Trigonal BaZnSbH from first principles

This crystal was built from BaZnPH (P3m1) by replacing P by Sb.

Method
VASP relaxed the cell in r2SCAN, with PBE PAW potentials (H, Zn, Sb, Ba_sv_GW), a 520 eV cutoff, Gaussian smearing of 0.02 eV. A copy was also relaxed with the hybrid HSE06 (VASP), PBEsol (Quantum ESPRESSO) and the machine-learned potential MACE-MPA-0+D3(BJ).

Computing times, on virtual CPUs of a shared Intel Xeon server
Method | k-points | One run
r2SCAN (VASP) | 8×8×6 | not given
PBEsol (Quantum ESPRESSO) | 8×8×6 | 2.7 min on 1 CPU
TASK (GPAW) | 8×8×6 | not given
DSH (VASP) | 4×4×3 | not given
HSE06 (VASP) | 4×4×3 | not given
MACE-MPA-0+D3(BJ) | n/a | under 1 s on 1 CPU
One run is the wall time to compute the 4-atom cell from scratch, at fixed geometry with those k-points, plus any analysis of its bands, orbitals and charges, which differs between methods. One run of DSH (VASP) leaves out the run for its permittivity. Semilocal runs correct the energies, forces and stresses of HSE06 (VASP) for a coarse k-mesh, and a single run's time leaves them out.

Spin-orbit coupling is left out of the properties listed below, though the crystal holds Sb. The HSE06 k-mesh is coarse, which can put its gap about 0.05 eV off.

Structure
The crystal is trigonal, P3m1 (No. 156), with a = 4.561 Å, c = 5.231 Å. Its sites are H 1b (1/3, 2/3, 0.115); Sb 1c (2/3, 1/3, 0.556); Zn 1b (1/3, 2/3, 0.440); Ba 1a (0, 0, 0.020). Ba has 3 H at 2.68 Å; Zn has 1 H at 1.70 and 3 Sb at 2.70 Å.

Stability
At 0 K, PBEsol finds no imaginary vibration at the zone centre.

Properties
Property | r2SCAN | HSE06 | PBEsol | MACE-MPA-0+D3(BJ)
Band gap (eV) | 1.35 | 1.67 | 1.04 | n/a
Formation energy (eV/atom) | −0.816 | −0.779 | −0.700 | −0.707
Volume per atom (Å³) | 23.56 | 23.57 | 22.42 | 22.64
Bulk modulus (GPa) | n/a | n/a | 47 | 46
Harmonic-mean electron mass (m_e) | 0.170 | 0.174 | 0.171 | n/a
Harmonic-mean hole mass (m_e) | 0.23 | 0.22 | 0.19 | n/a
Shear modulus (GPa) | n/a | n/a | 34 | 32
Debye temperature from elasticity (K) | n/a | n/a | 276 | 269
Highest TO phonon at Γ (cm⁻¹) | n/a | n/a | 1196 | 1112

In r2SCAN the gap is indirect; the valence edge is mainly Sb p; the conduction edge is mainly Zn s and Sb s.